Relaxed structures: Be2La2O5

In Be2La2O5, one O atom in 20 (site 3 of 4) was replaced by S, Se or Br. All runs used one cell of 36 atoms, in which the atoms and the lattice relaxed.

Be2La2O5 (C2/c), relaxed in HSE06:
{"group": "C2/c", "cell": {"a": 7.532, "b": 7.326, "c": 7.408, "beta": 91.22}, "sites": [["Be", "8f", 0.0303, 0.2178, 0.4697], ["La", "8f", 0.2368, 0.4636, 0.1937], ["O", "4a", 0, 0, 0], ["O", "4d", 0.25, 0.25, 0.5], ["O", "4e", 0, 0.2518, 0.25], ["O", "8f", 0.0994, 0.3431, 0.9163]]}

S substituting for O (site 3 of 4) in Be2La2O5 (C2/c), 1 in 20, relaxed in HSE06:
{"group": "C2", "cell": {"a": 17.099, "b": 7.348, "c": 7.628, "beta": 116.14}, "sites": [["Be", "4c", 0.1129, 0.3409, 0.1546], ["Be", "4c", 0.1351, 0.8416, 0.6813], ["Be", "4c", 0.1446, 0.4118, 0.6246], ["Be", "4c", 0.1448, 0.9086, 0.1219], ["La", "4c", 0.0361, 0.0991, 0.3037], ["La", "4c", 0.042, 0.5897, 0.8278], ["La", "4c", 0.216, 0.6501, 0.4472], ["La", "4c", 0.2189, 0.1695, 0.9608], ["O", "2a", 0, 0.3591, 0], ["O", "4c", 0.0826, 0.7797, 0.1733], ["O", "4c", 0.0832, 0.2947, 0.6915], ["O", "4c", 0.1173, 0.3901, 0.3783], ["O", "4c", 0.1339, 0.1263, 0.1569], ["O", "4c", 0.1354, 0.8887, 0.8927], ["O", "4c", 0.1568, 0.6289, 0.6925], ["O", "4c", 0.1692, 0.4642, 0.0833], ["O", "4c", 0.1704, 0.9719, 0.5699], ["O", "4c", 0.2499, 0.3553, 0.7415], ["S", "2b", 0, 0.8188, 0.5]]}

S substituting for O (site 3 of 4) in Be2La2O5 (C2/c), 1 in 20, relaxed in PBEsol:
{"group": "C2", "cell": {"a": 16.992, "b": 7.313, "c": 7.605, "beta": 116.26}, "sites": [["Be", "4c", 0.1132, 0.342, 0.1564], ["Be", "4c", 0.1342, 0.8432, 0.6813], ["Be", "4c", 0.1438, 0.411, 0.6236], ["Be", "4c", 0.1445, 0.9084, 0.123], ["La", "4c", 0.0345, 0.0961, 0.3007], ["La", "4c", 0.0408, 0.588, 0.826], ["La", "4c", 0.2174, 0.6516, 0.4517], ["La", "4c", 0.2196, 0.1685, 0.9615], ["O", "2a", 0, 0.356, 0], ["O", "4c", 0.0815, 0.7798, 0.1759], ["O", "4c", 0.0822, 0.293, 0.6923], ["O", "4c", 0.1167, 0.3917, 0.3788], ["O", "4c", 0.1331, 0.8907, 0.892], ["O", "4c", 0.1359, 0.127, 0.1619], ["O", "4c", 0.1568, 0.629, 0.6946], ["O", "4c", 0.1701, 0.466, 0.0835], ["O", "4c", 0.1704, 0.9733, 0.569], ["O", "4c", 0.2498, 0.3545, 0.7417], ["S", "2b", 0, 0.8164, 0.5]]}

S substituting for O (site 3 of 4) in Be2La2O5 (C2/c), 1 in 20, relaxed in r2SCAN:
{"group": "C2", "cell": {"a": 17.156, "b": 7.369, "c": 7.636, "beta": 116.33}, "sites": [["Be", "4c", 0.1133, 0.3407, 0.1556], ["Be", "4c", 0.1346, 0.8414, 0.6814], ["Be", "4c", 0.1444, 0.4121, 0.6235], ["Be", "4c", 0.1447, 0.9089, 0.1222], ["La", "4c", 0.0347, 0.0985, 0.3011], ["La", "4c", 0.041, 0.589, 0.8267], ["La", "4c", 0.2176, 0.6508, 0.4503], ["La", "4c", 0.2194, 0.1678, 0.96], ["O", "2a", 0, 0.3569, 0], ["O", "4c", 0.0826, 0.7806, 0.174], ["O", "4c", 0.0832, 0.2945, 0.6903], ["O", "4c", 0.1176, 0.3901, 0.3785], ["O", "4c", 0.1345, 0.1265, 0.158], ["O", "4c", 0.1346, 0.8888, 0.8925], ["O", "4c", 0.1565, 0.6289, 0.6923], ["O", "4c", 0.169, 0.4645, 0.0836], ["O", "4c", 0.1703, 0.9726, 0.5718], ["O", "4c", 0.25, 0.3563, 0.7413], ["S", "2b", 0, 0.819, 0.5]]}

Se substituting for O (site 3 of 4) in Be2La2O5 (C2/c), 1 in 20, relaxed in HSE06:
{"group": "C2", "cell": {"a": 17.224, "b": 7.379, "c": 7.664, "beta": 115.71}, "sites": [["Be", "4c", 0.1146, 0.3391, 0.1561], ["Be", "4c", 0.1404, 0.8418, 0.6872], ["Be", "4c", 0.1459, 0.9081, 0.1216], ["Be", "4c", 0.1463, 0.4137, 0.6274], ["La", "4c", 0.0386, 0.1094, 0.3099], ["La", "4c", 0.0463, 0.5934, 0.8405], ["La", "4c", 0.2144, 0.6497, 0.4429], ["La", "4c", 0.2176, 0.1723, 0.9597], ["O", "2a", 0, 0.3612, 0], ["O", "4c", 0.0839, 0.2964, 0.6902], ["O", "4c", 0.084, 0.7732, 0.166], ["O", "4c", 0.1191, 0.3887, 0.3789], ["O", "4c", 0.1321, 0.1245, 0.1535], ["O", "4c", 0.1406, 0.887, 0.8968], ["O", "4c", 0.1604, 0.6293, 0.6963], ["O", "4c", 0.1706, 0.4595, 0.0841], ["O", "4c", 0.1719, 0.9721, 0.5693], ["O", "4c", 0.2498, 0.3544, 0.7403], ["Se", "2b", 0, 0.8132, 0.5]]}

Se substituting for O (site 3 of 4) in Be2La2O5 (C2/c), 1 in 20, relaxed in PBEsol:
{"group": "C2", "cell": {"a": 17.069, "b": 7.334, "c": 7.648, "beta": 115.81}, "sites": [["Be", "4c", 0.1148, 0.3409, 0.1588], ["Be", "4c", 0.1394, 0.8438, 0.6876], ["Be", "4c", 0.1448, 0.4124, 0.6257], ["Be", "4c", 0.1457, 0.9082, 0.1237], ["La", "4c", 0.0362, 0.103, 0.3041], ["La", "4c", 0.0446, 0.5899, 0.8375], ["La", "4c", 0.2157, 0.6513, 0.4483], ["La", "4c", 0.2185, 0.1715, 0.9605], ["O", "2a", 0, 0.3564, 0], ["O", "4c", 0.0823, 0.7758, 0.1707], ["O", "4c", 0.0826, 0.2953, 0.6933], ["O", "4c", 0.1173, 0.3909, 0.3795], ["O", "4c", 0.135, 0.1259, 0.1604], ["O", "4c", 0.1376, 0.8898, 0.8962], ["O", "4c", 0.1603, 0.6293, 0.6997], ["O", "4c", 0.1715, 0.4629, 0.0858], ["O", "4c", 0.1717, 0.9732, 0.5681], ["O", "4c", 0.2496, 0.3532, 0.7399], ["Se", "2b", 0, 0.809, 0.5]]}

Se substituting for O (site 3 of 4) in Be2La2O5 (C2/c), 1 in 20, relaxed in r2SCAN:
{"group": "C2", "cell": {"a": 17.262, "b": 7.391, "c": 7.673, "beta": 115.88}, "sites": [["Be", "4c", 0.1153, 0.3393, 0.1583], ["Be", "4c", 0.1397, 0.8416, 0.6878], ["Be", "4c", 0.1456, 0.4136, 0.6259], ["Be", "4c", 0.146, 0.9087, 0.123], ["La", "4c", 0.0368, 0.1064, 0.3053], ["La", "4c", 0.0449, 0.5913, 0.8384], ["La", "4c", 0.2162, 0.6503, 0.4472], ["La", "4c", 0.2183, 0.1706, 0.9587], ["O", "2a", 0, 0.3572, 0], ["O", "4c", 0.0836, 0.7764, 0.1686], ["O", "4c", 0.0837, 0.2965, 0.6905], ["O", "4c", 0.1186, 0.3895, 0.3791], ["O", "4c", 0.1339, 0.1253, 0.1572], ["O", "4c", 0.1392, 0.8878, 0.8968], ["O", "4c", 0.1601, 0.6292, 0.6973], ["O", "4c", 0.1704, 0.461, 0.0853], ["O", "4c", 0.1717, 0.9727, 0.5716], ["O", "4c", 0.2497, 0.3551, 0.7393], ["Se", "2b", 0, 0.8125, 0.5]]}

Br substituting for O (site 3 of 4) in Be2La2O5 (C2/c), 1 in 20, spin-polarized, relaxed in HSE06:
{"group": "C2", "cell": {"a": 17.18, "b": 7.405, "c": 7.639, "beta": 115.34}, "sites": [["Be", "4c", 0.1186, 0.3364, 0.1738], ["Be", "4c", 0.1449, 0.8448, 0.6934], ["Be", "4c", 0.1452, 0.9091, 0.1249], ["Be", "4c", 0.1471, 0.4154, 0.6296], ["Br", "2b", 0, 0.791, 0.5], ["La", "4c", 0.0282, 0.0958, 0.2929], ["La", "4c", 0.0496, 0.5852, 0.8495], ["La", "4c", 0.2161, 0.1751, 0.9623], ["La", "4c", 0.218, 0.645, 0.4426], ["O", "2a", 0, 0.3587, 0], ["O", "4c", 0.0839, 0.7724, 0.1679], ["O", "4c", 0.0879, 0.3134, 0.7121], ["O", "4c", 0.1204, 0.386, 0.3873], ["O", "4c", 0.1344, 0.8956, 0.8882], ["O", "4c", 0.1348, 0.1247, 0.1616], ["O", "4c", 0.1629, 0.6355, 0.6985], ["O", "4c", 0.1654, 0.9754, 0.563], ["O", "4c", 0.1747, 0.4601, 0.1016], ["O", "4c", 0.2489, 0.8552, 0.2536]]}

Br substituting for O (site 3 of 4) in Be2La2O5 (C2/c), 1 in 20, spin-polarized, relaxed in PBEsol:
{"group": "C2", "cell": {"a": 17.058, "b": 7.37, "c": 7.618, "beta": 115.76}, "sites": [["Be", "4c", 0.1163, 0.339, 0.167], ["Be", "4c", 0.1445, 0.8451, 0.6938], ["Be", "4c", 0.1448, 0.4138, 0.6257], ["Be", "4c", 0.1454, 0.9084, 0.1247], ["Br", "2b", 0, 0.7998, 0.5], ["La", "4c", 0.0295, 0.0956, 0.2907], ["La", "4c", 0.0461, 0.5852, 0.8415], ["La", "4c", 0.2172, 0.1743, 0.9609], ["La", "4c", 0.2177, 0.6463, 0.4457], ["O", "2a", 0, 0.3553, 0], ["O", "4c", 0.083, 0.7735, 0.1706], ["O", "4c", 0.0853, 0.3061, 0.7065], ["O", "4c", 0.1175, 0.3889, 0.3825], ["O", "4c", 0.1348, 0.894, 0.8905], ["O", "4c", 0.1355, 0.1256, 0.1615], ["O", "4c", 0.1609, 0.6335, 0.6973], ["O", "4c", 0.1666, 0.9754, 0.5628], ["O", "4c", 0.1741, 0.4628, 0.0964], ["O", "4c", 0.2499, 0.8548, 0.2576]]}

Br substituting for O (site 3 of 4) in Be2La2O5 (C2/c), 1 in 20, spin-polarized, relaxed in r2SCAN:
{"group": "C2", "cell": {"a": 17.25, "b": 7.431, "c": 7.649, "beta": 115.63}, "sites": [["Be", "4c", 0.1179, 0.3363, 0.1706], ["Be", "4c", 0.1449, 0.8435, 0.6948], ["Be", "4c", 0.1452, 0.9091, 0.1244], ["Be", "4c", 0.1468, 0.416, 0.6276], ["Br", "2b", 0, 0.7938, 0.5], ["La", "4c", 0.0295, 0.0987, 0.2962], ["La", "4c", 0.0482, 0.5856, 0.8471], ["La", "4c", 0.2162, 0.1733, 0.9596], ["La", "4c", 0.2185, 0.6458, 0.4443], ["O", "2a", 0, 0.3577, 0], ["O", "4c", 0.0843, 0.7727, 0.1688], ["O", "4c", 0.0871, 0.3112, 0.7062], ["O", "4c", 0.1203, 0.3867, 0.3851], ["O", "4c", 0.1343, 0.1245, 0.1598], ["O", "4c", 0.1352, 0.8931, 0.89], ["O", "4c", 0.1624, 0.6348, 0.6973], ["O", "4c", 0.1659, 0.9768, 0.5673], ["O", "4c", 0.1739, 0.4597, 0.0988], ["O", "4c", 0.2492, 0.8564, 0.2557]]}
